Relaxed structures: MgCdZnO3

In MgCdZnO3, every Zn atom was replaced by Mn, Co, Cu or Sn. Each began in the structure of MgCdZnO3, and the atoms and the lattice relaxed within its symmetry.

MgCdZnO3 (P3m1), relaxed in PBEsol (VASP):
{"group": "P3m1", "cell": {"a": 3.348, "c": 16.389}, "sites": [["Cd", "1a", 0, 0, 0.3491], ["Cd", "1b", "1/3", "2/3", 0.158], ["Mg", "1a", 0, 0, 0.9809], ["Mg", "1b", "1/3", "2/3", 0.8258], ["O", "1a", 0, 0, 0.1006], ["O", "1a", 0, 0, 0.4843], ["O", "1a", 0, 0, 0.7934], ["O", "1b", "1/3", "2/3", 0.2914], ["O", "1b", "1/3", "2/3", 0.6392], ["O", "1b", "1/3", "2/3", 0.9456], ["Zn", "1a", 0, 0, 0.6736], ["Zn", "1b", "1/3", "2/3", 0.5187]]}

MgCdMnO3 (P3m1), held on the lattice of MgCdZnO3, spin-polarized, relaxed in PBEsol (VASP):
{"group": "P3m1", "cell": {"a": 3.348, "c": 16.389}, "sites": [["Cd", "1a", 0, 0, 0.3469], ["Cd", "1b", "1/3", "2/3", 0.1584], ["Mg", "1a", 0, 0, 0.9831], ["Mg", "1b", "1/3", "2/3", 0.8288], ["Mn", "1a", 0, 0, 0.6731], ["Mn", "1b", "1/3", "2/3", 0.512], ["O", "1a", 0, 0, 0.1009], ["O", "1a", 0, 0, 0.488], ["O", "1a", 0, 0, 0.7946], ["O", "1b", "1/3", "2/3", 0.2909], ["O", "1b", "1/3", "2/3", 0.637], ["O", "1b", "1/3", "2/3", 0.9468]]}
